Relaxed structures: TiRu

In TiRu, every Ti atom was replaced by Zr or Hf. Each began in the structure of TiRu, and the atoms and the lattice relaxed within its symmetry.

ZrRu (Pm-3m), relaxed in MS2 (GPAW):
{"group": "Pm-3m", "cell": {"a": 3.248}, "sites": [["Ru", "1b", 0.5, 0.5, 0.5], ["Zr", "1a", 0, 0, 0]]}

HfRu (Pm-3m), relaxed in PBEsol (VASP):
{"group": "Pm-3m", "cell": {"a": 3.203}, "sites": [["Hf", "1a", 0, 0, 0], ["Ru", "1b", 0.5, 0.5, 0.5]]}

HfRu (Pm-3m), relaxed in MS2 (GPAW):
{"group": "Pm-3m", "cell": {"a": 3.214}, "sites": [["Hf", "1a", 0, 0, 0], ["Ru", "1b", 0.5, 0.5, 0.5]]}

ZrRu (Pm-3m), held on the lattice of TiRu, relaxed in PBEsol (VASP):
{"group": "Pm-3m", "cell": {"a": 3.045}, "sites": [["Ru", "1b", 0.5, 0.5, 0.5], ["Zr", "1a", 0, 0, 0]]}

ZrRu (Pm-3m), held on the lattice of TiRu, relaxed in MS2 (GPAW):
{"group": "Pm-3m", "cell": {"a": 3.063}, "sites": [["Ru", "1b", 0.5, 0.5, 0.5], ["Zr", "1a", 0, 0, 0]]}
